Relaxed structures: NiPd3Ge4

Biaxial strain was applied to NiPd3Ge4 in the (001) plane. Positive strain is tensile. Indices refer to the conventional cell of the ordered crystal (Pm). The atoms and the rest of the lattice relaxed, so that the only stress is the imposed one.

NiPd3Ge4 (Pm), relaxed in PBE (CP2K):
{"group": "Pm", "cell": {"a": 5.756, "b": 3.591, "c": 6.243, "beta": 90.08}, "sites": [["Ge", "1a", 0.1748, 0, 0.4058], ["Ge", "1a", 0.7017, 0, 0.0909], ["Ge", "1b", 0.3084, 0.5, 0.9279], ["Ge", "1b", 0.8204, 0.5, 0.5714], ["Ni", "1b", 0.9961, 0.5, 0.193], ["Pd", "1a", 0.0049, 0, 0.8131], ["Pd", "1a", 0.5004, 0, 0.6903], ["Pd", "1b", 0.4932, 0.5, 0.3077]]}

NiPd3Ge4 (Pm), -1.2% biaxial strain in the (001) plane, relaxed in PBEsol (VASP):
{"group": "Pm", "cell": {"a": 5.552, "b": 3.501, "c": 6.185, "beta": 90.13}, "sites": [["Ge", "1a", 0.1723, 0, 0.4073], ["Ge", "1a", 0.6995, 0, 0.0895], ["Ge", "1b", 0.3117, 0.5, 0.9298], ["Ge", "1b", 0.8226, 0.5, 0.5702], ["Ni", "1b", 0.9941, 0.5, 0.1918], ["Pd", "1a", 0.006, 0, 0.8134], ["Pd", "1a", 0.5019, 0, 0.6892], ["Pd", "1b", 0.4919, 0.5, 0.3089]]}

NiPd3Ge4 (Pm), -1.2% biaxial strain in the (001) plane, relaxed in PBE (CP2K):
{"group": "Pm", "cell": {"a": 5.687, "b": 3.548, "c": 6.334, "beta": 90.12}, "sites": [["Ge", "1a", 0.1739, 0, 0.4082], ["Ge", "1a", 0.702, 0, 0.0886], ["Ge", "1b", 0.3097, 0.5, 0.9309], ["Ge", "1b", 0.8206, 0.5, 0.5694], ["Ni", "1b", 0.996, 0.5, 0.1931], ["Pd", "1a", 0.0044, 0, 0.8123], ["Pd", "1a", 0.4999, 0, 0.6901], ["Pd", "1b", 0.4935, 0.5, 0.3074]]}

NiPd3Ge4 (Pm), +1.2% biaxial strain in the (001) plane, relaxed in PBEsol (VASP):
{"group": "Pm", "cell": {"a": 5.687, "b": 3.586, "c": 6.015, "beta": 90.06}, "sites": [["Ge", "1a", 0.1742, 0, 0.4025], ["Ge", "1a", 0.6996, 0, 0.0942], ["Ge", "1b", 0.309, 0.5, 0.9233], ["Ge", "1b", 0.8216, 0.5, 0.5748], ["Ni", "1b", 0.9947, 0.5, 0.1917], ["Pd", "1a", 0.0068, 0, 0.8149], ["Pd", "1a", 0.5025, 0, 0.6895], ["Pd", "1b", 0.4916, 0.5, 0.3092]]}

NiPd3Ge4 (Pm), +1.2% biaxial strain in the (001) plane, relaxed in PBE (CP2K):
{"group": "Pm", "cell": {"a": 5.825, "b": 3.634, "c": 6.157, "beta": 90.05}, "sites": [["Ge", "1a", 0.1757, 0, 0.4034], ["Ge", "1a", 0.7019, 0, 0.0934], ["Ge", "1b", 0.307, 0.5, 0.9247], ["Ge", "1b", 0.82, 0.5, 0.5735], ["Ni", "1b", 0.9966, 0.5, 0.1929], ["Pd", "1a", 0.0053, 0, 0.8138], ["Pd", "1a", 0.5006, 0, 0.6906], ["Pd", "1b", 0.4931, 0.5, 0.3077]]}

NiPd3Ge4 (Pm), +2.4% biaxial strain in the (001) plane, relaxed in PBEsol (VASP):
{"group": "Pm", "cell": {"a": 5.755, "b": 3.629, "c": 5.93, "beta": 90.02}, "sites": [["Ge", "1a", 0.1753, 0, 0.3998], ["Ge", "1a", 0.7002, 0, 0.0971], ["Ge", "1b", 0.3071, 0.5, 0.9197], ["Ge", "1b", 0.8208, 0.5, 0.5772], ["Ni", "1b", 0.9952, 0.5, 0.1921], ["Pd", "1a", 0.0072, 0, 0.8158], ["Pd", "1a", 0.5026, 0, 0.6895], ["Pd", "1b", 0.4916, 0.5, 0.3088]]}

NiPd3Ge4 (Pm), +2.4% biaxial strain in the (001) plane, relaxed in PBE (CP2K):
{"group": "Pm", "cell": {"a": 5.894, "b": 3.677, "c": 6.073, "beta": 90.02}, "sites": [["Ge", "1a", 0.1765, 0, 0.4009], ["Ge", "1a", 0.7023, 0, 0.0961], ["Ge", "1b", 0.3053, 0.5, 0.9213], ["Ge", "1b", 0.8194, 0.5, 0.5758], ["Ni", "1b", 0.9971, 0.5, 0.193], ["Pd", "1a", 0.0057, 0, 0.8146], ["Pd", "1a", 0.5006, 0, 0.6909], ["Pd", "1b", 0.493, 0.5, 0.3075]]}

NiPd3Ge4 (Pm), +2.4% biaxial strain in the (001) plane, other dimensions held, relaxed in PBEsol (VASP):
{"group": "Pm", "cell": {"a": 5.755, "b": 3.629, "c": 6.097, "beta": 90.1}, "sites": [["Ge", "1a", 0.1768, 0, 0.4029], ["Ge", "1a", 0.702, 0, 0.0942], ["Ge", "1b", 0.3064, 0.5, 0.9233], ["Ge", "1b", 0.819, 0.5, 0.575], ["Ni", "1b", 0.997, 0.5, 0.1939], ["Pd", "1a", 0.0047, 0, 0.8133], ["Pd", "1a", 0.5001, 0, 0.6904], ["Pd", "1b", 0.4939, 0.5, 0.3071]]}

NiPd3Ge4 (Pm), +2.4% biaxial strain in the (001) plane, other dimensions held, relaxed in PBE (CP2K):
{"group": "Pm", "cell": {"a": 5.894, "b": 3.677, "c": 6.244, "beta": 90.09}, "sites": [["Ge", "1a", 0.1782, 0, 0.4038], ["Ge", "1a", 0.7044, 0, 0.0935], ["Ge", "1b", 0.3044, 0.5, 0.9245], ["Ge", "1b", 0.8173, 0.5, 0.5739], ["Ni", "1b", 0.9994, 0.5, 0.1952], ["Pd", "1a", 0.0031, 0, 0.8122], ["Pd", "1a", 0.4978, 0, 0.6915], ["Pd", "1b", 0.4954, 0.5, 0.3055]]}
